Relaxed structures: In3Al2AsSb4

Hydrostatic pressure was applied to In3Al2AsSb4. The atoms and the lattice relaxed at each pressure.

In3Al2AsSb4 (R3m), relaxed in LDA (VASP):
{"group": "R3m", "cell": {"a": 4.418, "c": 53.962}, "sites": [["Al", "3a", 0, 0, 0.4031], ["Al", "3a", 0, 0, 0.8013], ["As", "3a", 0, 0, 0.8466], ["In", "3a", 0, 0, 0.0026], ["In", "3a", 0, 0, 0.1945], ["In", "3a", 0, 0, 0.5986], ["Sb", "3a", 0, 0, 0.0543], ["Sb", "3a", 0, 0, 0.2463], ["Sb", "3a", 0, 0, 0.4524], ["Sb", "3a", 0, 0, 0.6502]]}

In3Al2AsSb4 (R3m), at 1.5 GPa, relaxed in r2SCAN (our DFT code):
{"group": "R3m", "cell": {"a": 4.424, "c": 54.149}, "sites": [["Al", "3a", 0, 0, 0.4033], ["Al", "3a", 0, 0, 0.8011], ["As", "3a", 0, 0, 0.8462], ["In", "3a", 0, 0, 0.0028], ["In", "3a", 0, 0, 0.1944], ["In", "3a", 0, 0, 0.5987], ["Sb", "3a", 0, 0, 0.0547], ["Sb", "3a", 0, 0, 0.2462], ["Sb", "3a", 0, 0, 0.4523], ["Sb", "3a", 0, 0, 0.6503]]}

In3Al2AsSb4 (R3m), at 1.5 GPa, relaxed in PBEsol (our DFT code):
{"group": "R3m", "cell": {"a": 4.406, "c": 53.866}, "sites": [["Al", "3a", 0, 0, 0.4033], ["Al", "3a", 0, 0, 0.8011], ["As", "3a", 0, 0, 0.8464], ["In", "3a", 0, 0, 0.0029], ["In", "3a", 0, 0, 0.1942], ["In", "3a", 0, 0, 0.5987], ["Sb", "3a", 0, 0, 0.0547], ["Sb", "3a", 0, 0, 0.2461], ["Sb", "3a", 0, 0, 0.4524], ["Sb", "3a", 0, 0, 0.6502]]}

In3Al2AsSb4 (R3m), at 3 GPa, relaxed in r2SCAN (our DFT code):
{"group": "R3m", "cell": {"a": 4.387, "c": 53.718}, "sites": [["Al", "3a", 0, 0, 0.1989], ["Al", "3a", 0, 0, 0.5968], ["As", "3a", 0, 0, 0.1538], ["In", "3a", 0, 0, 0.4013], ["In", "3a", 0, 0, 0.8056], ["In", "3a", 0, 0, 0.9971], ["Sb", "3a", 0, 0, 0.3498], ["Sb", "3a", 0, 0, 0.5477], ["Sb", "3a", 0, 0, 0.7539], ["Sb", "3a", 0, 0, 0.9453]]}

In3Al2AsSb4 (R3m), at 3 GPa, relaxed in PBEsol (our DFT code):
{"group": "R3m", "cell": {"a": 4.369, "c": 53.414}, "sites": [["Al", "3a", 0, 0, 0.1989], ["Al", "3a", 0, 0, 0.5968], ["As", "3a", 0, 0, 0.1536], ["In", "3a", 0, 0, 0.4013], ["In", "3a", 0, 0, 0.8058], ["In", "3a", 0, 0, 0.997], ["Sb", "3a", 0, 0, 0.3498], ["Sb", "3a", 0, 0, 0.5476], ["Sb", "3a", 0, 0, 0.754], ["Sb", "3a", 0, 0, 0.9453]]}

In3Al2AsSb4 (R3m), at 4.5 GPa, relaxed in r2SCAN (our DFT code):
{"group": "R3m", "cell": {"a": 4.354, "c": 53.332}, "sites": [["Al", "3a", 0, 0, 0.4032], ["Al", "3a", 0, 0, 0.801], ["As", "3a", 0, 0, 0.8462], ["In", "3a", 0, 0, 0.003], ["In", "3a", 0, 0, 0.1943], ["In", "3a", 0, 0, 0.5988], ["Sb", "3a", 0, 0, 0.0548], ["Sb", "3a", 0, 0, 0.246], ["Sb", "3a", 0, 0, 0.4523], ["Sb", "3a", 0, 0, 0.6502]]}

In3Al2AsSb4 (R3m), at 4.5 GPa, relaxed in PBEsol (our DFT code):
{"group": "R3m", "cell": {"a": 4.335, "c": 53.01}, "sites": [["Al", "3a", 0, 0, 0.199], ["Al", "3a", 0, 0, 0.5968], ["As", "3a", 0, 0, 0.1536], ["In", "3a", 0, 0, 0.4013], ["In", "3a", 0, 0, 0.8059], ["In", "3a", 0, 0, 0.9969], ["Sb", "3a", 0, 0, 0.3498], ["Sb", "3a", 0, 0, 0.5476], ["Sb", "3a", 0, 0, 0.7541], ["Sb", "3a", 0, 0, 0.9452]]}

In3Al2AsSb4 (R3m), at 4.5 GPa, relaxed in LDA (VASP):
{"group": "R3m", "cell": {"a": 4.311, "c": 52.68}, "sites": [["Al", "3a", 0, 0, 0.1988], ["Al", "3a", 0, 0, 0.5969], ["As", "3a", 0, 0, 0.1533], ["In", "3a", 0, 0, 0.4013], ["In", "3a", 0, 0, 0.8057], ["In", "3a", 0, 0, 0.9971], ["Sb", "3a", 0, 0, 0.3499], ["Sb", "3a", 0, 0, 0.5476], ["Sb", "3a", 0, 0, 0.754], ["Sb", "3a", 0, 0, 0.9454]]}

In3Al2AsSb4 (R3m), at 4.5 GPa, relaxed in BEEF-vdW (VASP):
{"group": "R3m", "cell": {"a": 4.406, "c": 54.016}, "sites": [["Al", "3a", 0, 0, 0.1991], ["Al", "3a", 0, 0, 0.5966], ["As", "3a", 0, 0, 0.1541], ["In", "3a", 0, 0, 0.4012], ["In", "3a", 0, 0, 0.806], ["In", "3a", 0, 0, 0.9967], ["Sb", "3a", 0, 0, 0.3497], ["Sb", "3a", 0, 0, 0.5477], ["Sb", "3a", 0, 0, 0.7542], ["Sb", "3a", 0, 0, 0.9449]]}
